Relaxed structures: W2S3Te

In W2S3Te, every W atom was replaced by Nb, Mo or Re. Each began in the structure of W2S3Te, and the atoms and the lattice relaxed within its symmetry.

Re2S3Te (Imm2), held on the lattice of W2S3Te, relaxed in PBE+D3(BJ) (VASP):
{"group": "Imm2", "cell": {"a": 3.234, "b": 25.824, "c": 5.559}, "sites": [["Re", "2a", 0, 0, 0.306], ["Re", "2b", 0, 0.5, 0.3872], ["Re", "4d", 0, 0.2514, 0.6526], ["S", "4d", 0, 0.0535, 0.6682], ["S", "4d", 0, 0.1927, 0.3209], ["S", "4d", 0, 0.435, 0.6889], ["Te", "4d", 0, 0.3291, 0.3229]]}
